Relaxed structures: AgCu2PS4

In AgCu2PS4, one S atom in 16 (site 1 of 3) was replaced by Se, Br or Sb. All runs used one cell of 32 atoms, in which the atoms and the lattice relaxed.

AgCu2PS4 (Pmn21), relaxed in r2SCAN+D3(BJ)-ATM:
{"group": "Pmn2_1", "cell": {"a": 7.597, "b": 6.235, "c": 6.153}, "sites": [["Ag", "2a", 0, 0.8513, 0.0045], ["Cu", "4b", 0.2486, 0.6813, 0.504], ["P", "2a", 0, 0.1867, 0.4959], ["S", "2a", 0, 0.2212, 0.8308], ["S", "2a", 0, 0.8646, 0.4104], ["S", "4b", 0.221, 0.3377, 0.371]]}

Se substituting for S (site 1 of 3) in AgCu2PS4 (Pmn21), 1 in 16, relaxed in r2SCAN:
32
Lattice="0 6.3106 -6.1861 0 -6.3092 -6.1847 -7.6557 -0.0007 6.1854" pbc="T T T"
Se 0 -0.929 -9.858
P 0 1.232 -9.296
S 0 -4.886 -7.241
S 0 1.429 -7.225
S -2.141 -2.13 -6.959
S -3.835 0.838 -6.733
Ag 0 5.394 -6.268
Cu -1.929 -4.295 -6.157
P -3.829 -1.181 -6.202
Ag 0 -0.909 -6.174
Cu -1.938 2.009 -6.171
S -3.808 -1.361 -4.131
S -3.848 4.949 -4.132
S -1.684 -4.14 -3.886
S -1.698 2.099 -3.899
S -5.971 2.17 -3.886
S 0 -0.833 -3.647
Ag -3.79 -5.354 -3.057
Cu -1.892 -1.994 -3.069
Ag -3.866 0.956 -3.057
P 0 1.183 -3.123
Cu -5.764 4.315 -3.069
Cu -5.637 -2.111 -3.036
Cu -2.019 4.199 -3.036
S -5.515 -2.131 -0.774
S -2.156 -2.141 -0.796
S -5.499 4.169 -0.797
S -3.82 0.837 -0.547
Cu -5.726 -4.296 0.028
P -3.826 -1.182 -0.017
Cu -5.718 2.008 0.014
S -5.958 2.098 2.286

Se substituting for S (site 1 of 3) in AgCu2PS4 (Pmn21), 1 in 16, relaxed in PBEsol:
32
Lattice="0 6.2722 -6.131 0 -6.2755 -6.1343 -7.5345 0.0016 6.1327" pbc="T T T"
Se 0 -0.952 -9.801
P 0 1.206 -9.217
S 0 -4.882 -7.156
S 0 1.392 -7.136
S -2.074 -2.13 -6.899
S -3.775 0.856 -6.704
P -3.77 -1.165 -6.152
Ag 0 5.369 -6.222
Cu -1.902 -4.265 -6.098
Ag 0 -0.897 -6.128
Cu -1.91 2.006 -6.113
S -3.746 -1.328 -4.072
S -3.788 4.945 -4.07
S -1.692 -4.111 -3.853
S -1.706 2.095 -3.867
S -5.842 2.163 -3.851
S 0 -0.852 -3.649
P 0 1.165 -3.098
Ag -3.734 -5.335 -3.035
Cu -5.547 -2.108 -3.003
Cu -1.857 -1.995 -3.04
Ag -3.8 0.939 -3.034
Cu -1.987 4.166 -3.001
Cu -5.677 4.279 -3.038
S -5.461 -2.129 -0.766
S -2.087 -2.137 -0.794
S -5.447 4.136 -0.792
S -3.76 0.858 -0.571
Cu -5.632 -4.263 0.034
P -3.765 -1.163 -0.019
Cu -5.624 2.008 0.02
S -5.828 2.097 2.266

Se substituting for S (site 1 of 3) in AgCu2PS4 (Pmn21), 1 in 16, relaxed in r2SCAN+D3(BJ)-ATM:
32
Lattice="0 6.2774 -6.1632 0 -6.2753 -6.1611 -7.6203 -0.001 6.1622" pbc="T T T"
Se 0 -0.93 -9.826
P 0 1.223 -9.262
S 0 -4.858 -7.212
S 0 1.422 -7.196
S -2.126 -2.119 -6.933
S -3.818 0.839 -6.711
P -3.812 -1.173 -6.179
Ag 0 -0.905 -6.151
Ag 0 5.363 -6.248
Cu -1.92 -4.275 -6.132
Cu -1.929 1.995 -6.147
S -3.79 -1.352 -4.113
S -3.83 4.924 -4.114
S -1.681 -4.117 -3.872
S -1.694 2.089 -3.886
S -5.94 2.16 -3.873
S 0 -0.835 -3.636
Cu -1.884 -1.982 -3.054
P 0 1.175 -3.112
Cu -5.737 4.295 -3.055
Ag -3.773 -5.321 -3.045
Cu -5.61 -2.097 -3.021
Ag -3.847 0.956 -3.046
Cu -2.01 4.18 -3.022
S -5.494 -2.12 -0.771
S -2.143 -2.131 -0.794
S -5.477 4.145 -0.795
S -3.802 0.838 -0.549
Cu -5.7 -4.276 0.03
P -3.809 -1.174 -0.017
Cu -5.691 1.994 0.016
S -5.926 2.087 2.276

Br substituting for S (site 1 of 3) in AgCu2PS4 (Pmn21), 1 in 16, spin-polarized, relaxed in r2SCAN:
32
Lattice="0 6.4829 -6.126 0 -6.5019 -6.1458 -7.6276 0.0095 6.1359" pbc="T T T"
Br 0 -1.396 -9.771
P 0 1.453 -9.267
S 0 1.556 -7.17
S 0 -5.083 -7.148
S -2.133 -2.177 -6.899
S -3.845 0.826 -6.671
Ag 0 5.53 -6.269
Ag 0 -0.838 -6.227
Cu -1.927 -4.365 -6.122
P -3.824 -1.208 -6.147
Cu -1.951 2.058 -6.142
S -3.852 -1.326 -4.064
S -3.776 5.167 -4.054
S -1.697 -4.061 -3.865
S -1.741 1.991 -3.862
S -5.93 2.432 -3.855
S 0 -0.851 -3.639
P 0 1.159 -3.085
Ag -3.602 -5.493 -3.038
Cu -5.457 -2.472 -2.998
Cu -1.925 -1.934 -3.034
Ag -4.025 1 -3.028
Cu -2.171 4.021 -2.988
Cu -5.703 4.559 -3.024
S -5.494 -2.168 -0.763
S -2.154 -2.207 -0.769
S -5.474 4.286 -0.759
S -3.782 0.836 -0.535
Cu -5.7 -4.355 0.014
P -3.803 -1.198 -0.011
Cu -5.676 2.068 -0.006
S -5.887 2 2.274

Br substituting for S (site 1 of 3) in AgCu2PS4 (Pmn21), 1 in 16, spin-polarized, relaxed in PBEsol:
32
Lattice="0 6.4233 -6.0693 0 -6.4562 -6.1039 -7.5105 0.0165 6.0866" pbc="T T T"
Br 0 -1.403 -9.731
P 0 1.375 -9.2
S 0 -5.076 -7.064
S 0 1.5 -7.09
S -2.063 -2.173 -6.845
S -3.789 0.846 -6.638
Ag 0 -0.836 -6.165
Ag 0 5.464 -6.238
Cu -1.896 -4.325 -6.067
P -3.764 -1.191 -6.102
Cu -1.925 2.046 -6.088
S -3.795 -1.295 -4.011
S -3.716 5.145 -3.993
S -1.702 -4.039 -3.833
S -1.746 1.987 -3.834
S -5.809 2.401 -3.815
S 0 -0.868 -3.642
P 0 1.143 -3.057
Ag -3.569 -5.457 -3.017
Cu -5.382 -2.443 -2.969
Cu -1.892 -1.936 -3.011
Ag -3.942 0.982 -2.999
Cu -2.129 3.997 -2.952
Cu -5.618 4.504 -2.994
S -5.447 -2.157 -0.759
S -2.094 -2.204 -0.773
S -5.417 4.236 -0.755
S -3.721 0.863 -0.551
Cu -5.615 -4.308 0.019
P -3.746 -1.175 -0.015
Cu -5.585 2.062 -0.001
S -5.764 2.004 2.253

Br substituting for S (site 1 of 3) in AgCu2PS4 (Pmn21), 1 in 16, spin-polarized, relaxed in r2SCAN+D3(BJ)-ATM:
32
Lattice="0 6.4443 -6.104 0 -6.4648 -6.1255 -7.5939 0.0102 6.1147" pbc="T T T"
Br 0 -1.386 -9.735
P 0 1.435 -9.235
S 0 -5.053 -7.125
S 0 1.546 -7.144
S -2.118 -2.165 -6.875
S -3.829 0.827 -6.651
Ag 0 -0.834 -6.202
Ag 0 5.498 -6.241
Cu -1.92 -4.344 -6.103
P -3.807 -1.201 -6.125
Cu -1.945 2.044 -6.121
S -3.836 -1.315 -4.049
S -3.758 5.14 -4.038
S -1.691 -4.042 -3.856
S -1.736 1.979 -3.853
S -5.902 2.413 -3.845
S 0 -0.854 -3.629
P 0 1.149 -3.076
Ag -3.591 -5.454 -3.026
Cu -5.431 -2.458 -2.985
Cu -1.918 -1.924 -3.022
Ag -4.002 1.001 -3.016
Cu -2.163 3.996 -2.974
Cu -5.676 4.531 -3.012
S -5.476 -2.154 -0.76
S -2.141 -2.196 -0.767
S -5.453 4.259 -0.757
S -3.765 0.837 -0.536
Cu -5.674 -4.333 0.012
P -3.787 -1.19 -0.01
Cu -5.649 2.055 -0.007
S -5.858 1.989 2.262

Sb substituting for S (site 1 of 3) in AgCu2PS4 (Pmn21), 1 in 16, spin-polarized, relaxed in r2SCAN:
32
Lattice="0 6.365 -6.2047 0 -6.3893 -6.2299 -7.6609 0.0122 6.2173" pbc="T T T"
Sb 0 -1.157 -9.944
P 0 1.25 -9.34
S 0 -4.933 -7.318
S 0 1.521 -7.251
S -2.145 -2.161 -6.953
S -3.853 0.819 -6.764
Ag 0 5.501 -6.321
Cu -1.925 -4.354 -6.18
P -3.851 -1.208 -6.235
Ag 0 -0.836 -6.246
Cu -1.965 2.018 -6.218
S -3.824 -1.322 -4.144
S -3.837 5.055 -4.132
S -1.68 -4.125 -3.912
S -1.721 2.05 -3.943
S -5.981 2.252 -3.9
S 0 -0.835 -3.68
Ag -3.722 -5.383 -3.065
Cu -1.903 -1.991 -3.103
Ag -3.939 0.994 -3.053
P 0 1.178 -3.145
Cu -5.758 4.386 -3.09
Cu -5.506 -2.302 -3
Cu -2.155 4.076 -2.987
S -2.177 -2.176 -0.827
S -5.484 4.201 -0.814
S -5.516 -2.149 -0.735
S -3.807 0.831 -0.547
Cu -5.735 -4.342 0.037
P -3.81 -1.196 -0.018
Cu -5.696 2.031 -0.001
S -5.94 2.062 2.274

Sb substituting for S (site 1 of 3) in AgCu2PS4 (Pmn21), 1 in 16, spin-polarized, relaxed in PBEsol:
32
Lattice="0 6.3117 -6.1429 0 -6.355 -6.1874 -7.5357 0.0216 6.1651" pbc="T T T"
Sb 0 -1.196 -9.859
P 0 1.201 -9.26
S 0 -4.953 -7.231
S 0 1.456 -7.162
S -2.081 -2.165 -6.908
S -3.789 0.837 -6.731
Ag 0 5.425 -6.266
P -3.788 -1.193 -6.186
Ag 0 -0.858 -6.2
Cu -1.932 2.012 -6.158
Cu -1.892 -4.318 -6.131
S -3.761 -1.28 -4.089
S -3.775 5.053 -4.067
S -1.681 -4.095 -3.888
S -1.729 2.038 -3.911
S -5.855 2.238 -3.866
S 0 -0.856 -3.69
Cu -1.871 -1.988 -3.075
P 0 1.156 -3.116
Cu -5.664 4.345 -3.053
Ag -3.667 -5.351 -3.044
Cu -5.395 -2.301 -2.976
Ag -3.869 0.982 -3.022
Cu -2.14 4.033 -2.954
S -2.102 -2.165 -0.828
S -5.434 4.168 -0.806
S -5.454 -2.143 -0.743
S -3.746 0.859 -0.566
Cu -5.644 -4.297 0.035
P -3.747 -1.171 -0.021
Cu -5.604 2.034 0.007
S -5.807 2.06 2.254

Sb substituting for S (site 1 of 3) in AgCu2PS4 (Pmn21), 1 in 16, spin-polarized, relaxed in r2SCAN+D3(BJ)-ATM:
32
Lattice="0 6.3305 -6.1808 0 -6.3566 -6.2078 -7.6219 0.013 6.1943" pbc="T T T"
Sb 0 -1.16 -9.909
P 0 1.238 -9.306
S 0 -4.908 -7.291
S 0 1.512 -7.224
S -2.128 -2.151 -6.926
S -3.836 0.819 -6.742
Ag 0 5.466 -6.302
Cu -1.915 -4.334 -6.157
P -3.832 -1.201 -6.212
Ag 0 -0.833 -6.221
Cu -1.957 2.004 -6.195
S -3.806 -1.309 -4.126
S -3.815 5.034 -4.113
S -1.675 -4.103 -3.901
S -1.717 2.038 -3.932
S -5.947 2.241 -3.887
S 0 -0.838 -3.67
Ag -3.707 -5.346 -3.053
Cu -1.896 -1.979 -3.089
P 0 1.169 -3.134
Cu -5.726 4.364 -3.076
Cu -5.472 -2.294 -2.984
Ag -3.915 0.998 -3.04
Cu -2.15 4.049 -2.971
S -2.161 -2.166 -0.825
S -5.461 4.177 -0.812
S -5.494 -2.138 -0.731
S -3.786 0.832 -0.548
Cu -5.707 -4.321 0.037
P -3.79 -1.188 -0.017
Cu -5.665 2.017 0
S -5.905 2.051 2.262
